Relaxed structures: BaMg3La2

In BaMg3La2, a fraction x of the Ba atoms was replaced by Ca. Every composition used one cell of 12 atoms with 2 of these sites, and the atoms and the lattice relaxed.

BaMg3La2 (P4/mmm), relaxed in MS0 (VASP):
{"group": "P4/mmm", "cell": {"a": 4.042, "c": 12.484}, "sites": [["Ba", "1a", 0, 0, 0], ["La", "2g", 0, 0, 0.3491], ["Mg", "1d", 0.5, 0.5, 0.5], ["Mg", "2h", 0.5, 0.5, 0.1963]]}

BaMg3La2 (P4/mmm), relaxed in HSE06 (our DFT code):
{"group": "P4/mmm", "cell": {"a": 4.077, "c": 12.51}, "sites": [["Ba", "1a", 0, 0, 0], ["La", "2g", 0, 0, 0.3483], ["Mg", "1d", 0.5, 0.5, 0.5], ["Mg", "2h", 0.5, 0.5, 0.1952]]}

BaMg3La2 (P4/mmm), relaxed in WC (SIESTA):
{"group": "P4/mmm", "cell": {"a": 3.993, "c": 12.207}, "sites": [["Ba", "1a", 0, 0, 0], ["La", "2g", 0, 0, 0.3451], ["Mg", "1d", 0.5, 0.5, 0.5], ["Mg", "2h", 0.5, 0.5, 0.1898]]}

BaCaMg6La4 (I4/mmm), relaxed in PBEsol (our DFT code):
{"group": "I4/mmm", "cell": {"a": 5.604, "c": 23.985}, "sites": [["Ba", "2b", 0, 0, 0.5], ["Ca", "2a", 0, 0, 0], ["La", "4e", 0, 0, 0.1681], ["La", "4e", 0, 0, 0.3265], ["Mg", "4d", 0, 0.5, 0.25], ["Mg", "8g", 0, 0.5, 0.0903]]}

BaCaMg6La4 (I4/mmm), relaxed in MS0 (VASP):
{"group": "I4/mmm", "cell": {"a": 5.683, "c": 24.291}, "sites": [["Ba", "2b", 0, 0, 0.5], ["Ca", "2a", 0, 0, 0], ["La", "4e", 0, 0, 0.1688], ["La", "4e", 0, 0, 0.3254], ["Mg", "4d", 0, 0.5, 0.25], ["Mg", "8g", 0, 0.5, 0.0922]]}

BaCaMg6La4 (I4/mmm), relaxed in HSE06 (our DFT code):
{"group": "I4/mmm", "cell": {"a": 5.708, "c": 24.493}, "sites": [["Ba", "2b", 0, 0, 0.5], ["Ca", "2a", 0, 0, 0], ["La", "4e", 0, 0, 0.1676], ["La", "4e", 0, 0, 0.3248], ["Mg", "4d", 0, 0.5, 0.25], ["Mg", "8g", 0, 0.5, 0.0914]]}

BaCaMg6La4 (I4/mmm), relaxed in WC (SIESTA):
{"group": "I4/mmm", "cell": {"a": 5.602, "c": 23.988}, "sites": [["Ba", "2b", 0, 0, 0.5], ["Ca", "2a", 0, 0, 0], ["La", "4e", 0, 0, 0.1675], ["La", "4e", 0, 0, 0.3272], ["Mg", "4d", 0, 0.5, 0.25], ["Mg", "8g", 0, 0.5, 0.0898]]}

CaMg3La2 (P4/mmm), relaxed in HSE06 (our DFT code):
{"group": "P4/mmm", "cell": {"a": 3.996, "c": 11.938}, "sites": [["Ca", "1a", 0, 0, 0], ["La", "2g", 0, 0, 0.3381], ["Mg", "1d", 0.5, 0.5, 0.5], ["Mg", "2h", 0.5, 0.5, 0.1694]]}

CaMg3La2 (P4/mmm), relaxed in WC (SIESTA):
{"group": "P4/mmm", "cell": {"a": 3.922, "c": 11.69}, "sites": [["Ca", "1a", 0, 0, 0], ["La", "2g", 0, 0, 0.335], ["Mg", "1d", 0.5, 0.5, 0.5], ["Mg", "2h", 0.5, 0.5, 0.1668]]}
